Crystal record: Au3Br2I (I4/mmm)

This crystal was built from Ag3Br2I (I4/mmm; itself made from AgBr by substitution) by replacing Ag by Au.

How was it computed?
PBEsol: plane-wave DFT (VASP), gave the structure
MACE-MPA-0: machine-learned potential, relaxed for itself

Computing times, on virtual CPUs of a shared server
Method | k-points | One run
PBEsol (VASP) | 9×9×9 | 92 s on 2 CPUs
MACE-MPA-0 | n/a | under 1 s on 1 CPU
One run is the wall time to compute the 6-atom cell from scratch, at fixed geometry with those k-points, plus any analysis of its bands, orbitals and charges, which differs between methods.

A machine-learned potential finds that this structure, once disturbed, distorts and gains at least 233 meV per atom. The density of states is a broadened average over interpolated bands, and can be 20% or more from the value at the Fermi level itself. The formation energy's elemental references include the Br2 molecule and the I2 molecule.

Where are the atoms?
Tetragonal, I4/mmm (No. 139), with a = 4.078 Å, c = 16.914 Å
Br 4e (0, 0, 0.1734)
Au 4e (0, 0, 0.3328), 2a (0, 0, 0)
I 2b (0, 0, 1/2)

What does the calculation predict?
Formation energy (eV/atom): PBEsol gives 0.081, MACE-MPA-0 gives 0.045
Volume per atom (Å³): PBEsol gives 23.44, MACE-MPA-0 gives 26.97
Density of states at E_F (states/eV per atom): PBEsol gives 0.41

It has no band gap in PBEsol, and the states at the Fermi level are mainly Au d and Br p.

What is known of its stability?
At 0 K, MACE-MPA-0 finds almost no stiffness against one strain. In PBEsol it is unstable against its elements.